Relaxed structures: KAgF3

Films of KAgF3 were cut with (001) or (100) faces. Each has the bulk's composition, and bare surfaces. The in-plane lattice was held at the bulk's, and all atoms relaxed.

KAgF3 (Pnma), relaxed in r2SCAN:
{"group": "Pnma", "cell": {"a": 6.158, "b": 8.536, "c": 6.028}, "sites": [["Ag", "4a", 0, 0, 0], ["F", "4c", 0.0101, 0.75, 0.9486], ["F", "8d", 0.2048, 0.528, 0.2787], ["K", "4c", 0.036, 0.25, 0.507]]}

KAgF3 (Pnma), relaxed in PBEsol:
{"group": "Pnma", "cell": {"a": 6.154, "b": 8.522, "c": 6.011}, "sites": [["Ag", "4a", 0, 0, 0], ["F", "4c", 0.0121, 0.75, 0.9471], ["F", "8d", 0.2049, 0.5285, 0.2785], ["K", "4c", 0.037, 0.25, 0.5073]]}

The (001) surface of KAgF3 (Pnma), 12.0 Å film, relaxed in r2SCAN:
40
Lattice="6.1585 0 0 0 8.5359 0 0 0 24.676" pbc="T T F"
F 4.855 0.015 6.811
F 4.855 4.253 6.811
Ag 3.067 4.27 7.749
Ag 3.067 8.534 7.749
F 3.039 6.402 7.792
F 3.048 2.134 7.872
K 5.972 2.134 7.867
K 5.893 6.402 7.92
F 1.291 4.296 8.763
F 1.291 8.508 8.763
F 4.428 4.363 9.766
F 4.428 8.44 9.766
F 6.143 2.134 10.731
Ag 0.064 0.002 10.813
K 3.246 2.134 10.849
Ag 0.064 4.266 10.813
K 3.033 6.402 10.826
F 0.142 6.402 10.905
F 1.83 0.093 11.905
F 1.83 4.175 11.905
F 4.909 0.093 12.771
F 4.909 4.175 12.771
K 0.167 2.134 13.827
F 3.221 6.402 13.771
Ag 3.143 0.002 13.863
F 3.064 2.134 13.945
Ag 3.143 4.266 13.863
K 6.112 6.402 13.85
F 1.349 4.363 14.91
F 1.349 8.44 14.91
F 4.37 4.296 15.913
F 4.37 8.508 15.913
K 2.893 2.134 16.809
F 6.127 2.134 16.804
K 2.814 6.402 16.756
Ag 6.147 4.27 16.927
F 6.118 6.402 16.884
Ag 6.147 8.534 16.927
F 1.776 0.015 17.865
F 1.776 4.253 17.865

The (001) surface of KAgF3 (Pnma), 12.0 Å film, relaxed in PBEsol:
40
Lattice="6.1538 0 0 0 8.5219 0 0 0 24.676" pbc="T T F"
F 4.838 0.017 6.807
F 4.838 4.244 6.807
Ag 3.064 4.264 7.747
Ag 3.064 8.519 7.747
K 5.97 2.13 7.834
F 3.038 6.391 7.776
F 3.045 2.13 7.867
K 5.885 6.391 7.884
F 1.284 4.291 8.728
F 1.284 8.492 8.728
F 4.434 4.371 9.782
F 4.434 8.412 9.782
F 6.126 2.13 10.709
Ag 0.066 0.002 10.812
K 3.254 2.13 10.837
Ag 0.066 4.259 10.812
K 3.027 6.391 10.829
F 0.16 6.391 10.92
F 1.83 0.106 11.882
F 1.83 4.155 11.882
F 4.907 0.106 12.794
F 4.907 4.155 12.794
K 0.177 2.13 13.839
F 3.237 6.391 13.756
K 6.104 6.391 13.847
Ag 3.143 0.002 13.864
Ag 3.143 4.259 13.864
F 3.049 2.13 13.967
F 1.357 4.371 14.894
F 1.357 8.412 14.894
F 4.361 4.291 15.948
F 4.361 8.492 15.948
K 2.894 2.13 16.842
F 6.122 2.13 16.809
K 2.808 6.391 16.792
Ag 6.141 4.264 16.929
F 6.115 6.391 16.9
Ag 6.141 8.519 16.929
F 1.761 0.017 17.869
F 1.761 4.244 17.869

The (100) surface of KAgF3 (Pnma), 12.3 Å film, relaxed in r2SCAN:
40
Lattice="8.5359 0 0 0 6.0283 0 0 0 24.752" pbc="T T F"
F 4.29 1.768 6.755
F 8.514 1.768 6.755
F 6.402 5.928 7.748
Ag 4.274 6.016 7.709
Ag 8.53 6.016 7.709
F 2.134 0 7.812
K 2.134 2.828 7.803
K 6.402 2.81 7.917
F 0.043 4.274 8.781
F 4.225 4.274 8.781
F 4.36 1.296 9.747
F 8.444 1.296 9.747
K 2.134 0.05 10.737
F 2.134 2.952 10.823
Ag 4.271 3.071 10.825
Ag 8.533 3.071 10.825
F 6.402 3.194 10.832
K 6.402 0.056 10.97
F 0.096 4.808 11.962
F 4.171 4.808 11.962
F 4.364 1.794 12.79
F 8.439 1.794 12.79
K 2.134 3.07 13.782
Ag 0.003 0.057 13.927
Ag 4.265 0.057 13.927
F 2.134 0.18 13.92
F 6.402 5.967 13.929
K 6.402 3.064 14.015
F 0.092 4.311 15.005
F 4.176 4.311 15.005
F 4.311 1.26 15.971
F 8.493 1.26 15.971
K 2.134 5.824 16.835
F 6.402 3.014 16.94
K 6.402 5.842 16.949
F 2.134 2.913 17.004
Ag 0.006 3.002 17.043
Ag 4.262 3.002 17.043
F 0.022 4.782 17.997
F 4.246 4.782 17.997

The (100) surface of KAgF3 (Pnma), 12.3 Å film, relaxed in PBEsol:
40
Lattice="8.5219 0 0 0 6.0104 0 0 0 24.752" pbc="T T F"
F 4.298 1.751 6.738
F 8.485 1.751 6.738
K 2.13 2.825 7.717
F 6.391 5.88 7.714
Ag 4.269 5.999 7.702
Ag 8.514 5.999 7.702
F 2.13 0.025 7.796
K 6.391 2.812 7.896
F 0.067 4.255 8.746
F 4.194 4.255 8.746
F 4.381 1.299 9.756
F 8.402 1.299 9.756
K 2.13 0.049 10.687
F 2.13 2.907 10.832
Ag 4.265 3.063 10.821
Ag 8.518 3.063 10.821
F 6.391 3.226 10.807
K 6.391 0.064 11.01
F 0.126 4.792 11.943
F 4.135 4.792 11.943
F 4.387 1.787 12.809
F 8.396 1.787 12.809
K 2.13 3.069 13.742
Ag 0.004 0.057 13.931
Ag 4.257 0.057 13.931
F 2.13 0.221 13.945
F 6.391 5.912 13.92
K 6.391 3.054 14.065
F 0.12 4.304 14.996
F 4.141 4.304 14.996
F 4.328 1.25 16.006
F 8.455 1.25 16.006
K 2.13 5.817 16.856
F 2.13 2.875 17.038
F 6.391 3.03 16.956
K 6.391 5.831 17.035
Ag 0.008 2.993 17.05
Ag 4.253 2.993 17.05
F 0.037 4.756 18.014
F 4.224 4.756 18.014
